Relaxed structures: Gd6FeBi2

In Gd6FeBi2, one Bi atom in 6 was replaced by Cd, Sn or Sb. All runs used one cell of 27 atoms, in which the atoms and the lattice relaxed.

Gd6FeBi2 (P-62m), spin-polarized, relaxed in PBEsol (doubtful):
{"group": "P-62m", "cell": {"a": 8.314, "c": 4.115}, "sites": [["Bi", "2c", "1/3", "2/3", 0], ["Fe", "1b", 0, 0, 0.5], ["Gd", "3f", 0, 0.7661, 0], ["Gd", "3g", 0, 0.3973, 0.5]]}

Gd6FeBi2 (P-62m), spin-polarized, relaxed in r2SCAN:
{"group": "P-62m", "cell": {"a": 8.54, "c": 4.1}, "sites": [["Bi", "2c", "1/3", "2/3", 0], ["Fe", "1b", 0, 0, 0.5], ["Gd", "3f", 0, 0.7614, 0], ["Gd", "3g", 0, 0.4052, 0.5]]}

Cd substituting for Bi in Gd6FeBi2 (P-62m), 1 in 6, spin-polarized, relaxed in PBEsol (doubtful):
{"group": "R3", "cell": {"a": 14.394, "c": 12.293}, "sites": [["Bi", "3a", 0, 0, 0.1688], ["Bi", "3a", 0, 0, 0.8308], ["Bi", "9b", 0.0004, 0.3352, 0.5001], ["Cd", "3a", 0, 0, 0.5007], ["Fe", "9b", 0.0004, 0.6688, 0.3333], ["Gd", "9b", 0.0762, 0.821, 0.8334], ["Gd", "9b", 0.0776, 0.5882, 0.8333], ["Gd", "9b", 0.0788, 0.826, 0.4999], ["Gd", "9b", 0.1996, 0.067, 0], ["Gd", "9b", 0.1997, 0.4645, 0.3325], ["Gd", "9b", 0.2009, 0.4649, 0.0007]]}

Cd substituting for Bi in Gd6FeBi2 (P-62m), 1 in 6, spin-polarized, relaxed in r2SCAN:
{"group": "R3", "cell": {"a": 14.924, "c": 12.043}, "sites": [["Bi", "3a", 0, 0, 0.1783], ["Bi", "3a", 0, 0, 0.8233], ["Bi", "9b", 0.0017, 0.3378, 0.4998], ["Cd", "3a", 0, 0, 0.4982], ["Fe", "9b", 0.0009, 0.6632, 0.6671], ["Gd", "9b", 0.0772, 0.5868, 0.1656], ["Gd", "9b", 0.0782, 0.8246, 0.8323], ["Gd", "9b", 0.0789, 0.8268, 0.1689], ["Gd", "9b", 0.1949, 0.4628, 0.0049], ["Gd", "9b", 0.1951, 0.4656, 0.3277], ["Gd", "9b", 0.1953, 0.062, 0.0004]]}

Sn substituting for Bi in Gd6FeBi2 (P-62m), 1 in 6, spin-polarized, relaxed in PBEsol (doubtful):
{"group": "R3", "cell": {"a": 14.342, "c": 12.41}, "sites": [["Bi", "3a", 0, 0, 0.1657], ["Bi", "3a", 0, 0, 0.8345], ["Bi", "9b", 0.0004, 0.3329, 0.8333], ["Fe", "9b", 0.0005, 0.6683, 0.6667], ["Gd", "9b", 0.0773, 0.8217, 0.8349], ["Gd", "9b", 0.0774, 0.5882, 0.833], ["Gd", "9b", 0.0778, 0.8256, 0.4988], ["Gd", "9b", 0.1984, 0.0671, 0.6653], ["Gd", "9b", 0.1984, 0.0668, 0.3342], ["Gd", "9b", 0.2009, 0.4652, 0.6672], ["Sn", "3a", 0, 0, 0.4996]]}

Sn substituting for Bi in Gd6FeBi2 (P-62m), 1 in 6, spin-polarized, relaxed in r2SCAN:
{"group": "R3", "cell": {"a": 14.758, "c": 12.339}, "sites": [["Bi", "3a", 0, 0, 0.1665], ["Bi", "3a", 0, 0, 0.8335], ["Bi", "9b", 0.0004, 0.3342, 0.4999], ["Fe", "9b", 0.0009, 0.6685, 0.0002], ["Gd", "9b", 0.079, 0.5875, 0.501], ["Gd", "9b", 0.079, 0.8277, 0.4992], ["Gd", "9b", 0.0795, 0.5871, 0.8331], ["Gd", "9b", 0.196, 0.0621, 0.6648], ["Gd", "9b", 0.1966, 0.0629, 0.3352], ["Gd", "9b", 0.1979, 0.0632, 0], ["Sn", "3a", 0, 0, 0.4999]]}

Sb substituting for Bi in Gd6FeBi2 (P-62m), 1 in 6, spin-polarized, relaxed in PBEsol (doubtful):
{"group": "R3", "cell": {"a": 14.363, "c": 12.329}, "sites": [["Bi", "3a", 0, 0, 0.5012], ["Bi", "3a", 0, 0, 0.8325], ["Bi", "9b", 0.0001, 0.3331, 0.5], ["Fe", "9b", 0.0016, 0.665, 0], ["Gd", "9b", 0.0773, 0.5884, 0.4999], ["Gd", "9b", 0.0776, 0.8243, 0.1653], ["Gd", "9b", 0.0778, 0.5887, 0.1681], ["Gd", "9b", 0.198, 0.0663, 0.0014], ["Gd", "9b", 0.1981, 0.0672, 0.3316], ["Gd", "9b", 0.2009, 0.4646, 0.3337], ["Sb", "3a", 0, 0, 0.1662]]}

Sb substituting for Bi in Gd6FeBi2 (P-62m), 1 in 6, spin-polarized, relaxed in r2SCAN:
{"group": "R3", "cell": {"a": 14.762, "c": 12.286}, "sites": [["Bi", "3a", 0, 0, 0.166], ["Bi", "3a", 0, 0, 0.8338], ["Bi", "9b", 0.0004, 0.3333, 0.8333], ["Fe", "9b", 0.0012, 0.6674, 0.3333], ["Gd", "9b", 0.0793, 0.5873, 0.5005], ["Gd", "9b", 0.0794, 0.587, 0.8332], ["Gd", "9b", 0.0796, 0.8272, 0.4996], ["Gd", "9b", 0.196, 0.0624, 0.3348], ["Gd", "9b", 0.1965, 0.0628, 0.6652], ["Gd", "9b", 0.1979, 0.468, 0.6666], ["Sb", "3a", 0, 0, 0.5002]]}
